Relaxed structures: IrPdGeSi

Biaxial strain was applied to IrPdGeSi in the (100) plane. Positive strain is tensile. Indices refer to the conventional cell of the ordered crystal (Pm). The atoms and the rest of the lattice relaxed, so that the only stress is the imposed one.

IrPdGeSi (Pm), -2.4% biaxial strain in the (100) plane, relaxed in LDA:
{"group": "Pm", "cell": {"a": 5.593, "b": 3.44, "c": 5.937, "beta": 90.05}, "sites": [["Ge", "1a", 0.3155, 0, 0.0814], ["Ge", "1b", 0.1827, 0.5, 0.5753], ["Ir", "1b", 0.5131, 0.5, 0.3064], ["Ir", "1b", 0.9981, 0.5, 0.1955], ["Pd", "1a", 0.5063, 0, 0.6938], ["Pd", "1a", 0.9871, 0, 0.8074], ["Si", "1a", 0.8153, 0, 0.4114], ["Si", "1b", 0.682, 0.5, 0.9288]]}

IrPdGeSi (Pm), -1.2% biaxial strain in the (100) plane, relaxed in LDA:
{"group": "Pm", "cell": {"a": 5.526, "b": 3.483, "c": 6.01, "beta": 90.02}, "sites": [["Ge", "1a", 0.3159, 0, 0.9174], ["Ge", "1b", 0.1822, 0.5, 0.4241], ["Ir", "1b", 0.5115, 0.5, 0.6956], ["Ir", "1b", 0.9983, 0.5, 0.8022], ["Pd", "1a", 0.5063, 0, 0.3062], ["Pd", "1a", 0.9888, 0, 0.1922], ["Si", "1a", 0.8137, 0, 0.5905], ["Si", "1b", 0.6833, 0.5, 0.0718]]}

IrPdGeSi (Pm), +1.2% biaxial strain in the (100) plane, relaxed in LDA:
{"group": "Pm", "cell": {"a": 5.425, "b": 3.567, "c": 6.156, "beta": 90.18}, "sites": [["Ge", "1a", 0.3147, 0, 0.9147], ["Ge", "1b", 0.1825, 0.5, 0.4234], ["Ir", "1b", 0.5084, 0.5, 0.6996], ["Ir", "1b", 0.998, 0.5, 0.7981], ["Pd", "1a", 0.5074, 0, 0.3049], ["Pd", "1a", 0.9926, 0, 0.1924], ["Si", "1a", 0.8093, 0, 0.5947], ["Si", "1b", 0.687, 0.5, 0.0721]]}

IrPdGeSi (Pm), +2.4% biaxial strain in the (100) plane, relaxed in LDA:
{"group": "Pm", "cell": {"a": 5.386, "b": 3.609, "c": 6.229, "beta": 90.27}, "sites": [["Ge", "1a", 0.3137, 0, 0.9135], ["Ge", "1b", 0.1831, 0.5, 0.4232], ["Ir", "1b", 0.5069, 0.5, 0.7014], ["Ir", "1b", 0.9976, 0.5, 0.7963], ["Pd", "1a", 0.5083, 0, 0.304], ["Pd", "1a", 0.9945, 0, 0.1928], ["Si", "1a", 0.8067, 0, 0.5969], ["Si", "1b", 0.6892, 0.5, 0.0721]]}

IrPdGeSi (Pm), +2.4% biaxial strain in the (100) plane, other dimensions held, relaxed in LDA:
{"group": "Pm", "cell": {"a": 5.471, "b": 3.609, "c": 6.229, "beta": 90.1}, "sites": [["Ge", "1a", 0.312, 0, 0.9133], ["Ge", "1b", 0.1852, 0.5, 0.4235], ["Ir", "1b", 0.5061, 0.5, 0.7023], ["Ir", "1b", 0.9955, 0.5, 0.7953], ["Pd", "1a", 0.5104, 0, 0.3042], ["Pd", "1a", 0.9952, 0, 0.1928], ["Si", "1a", 0.8058, 0, 0.597], ["Si", "1b", 0.6898, 0.5, 0.0717]]}
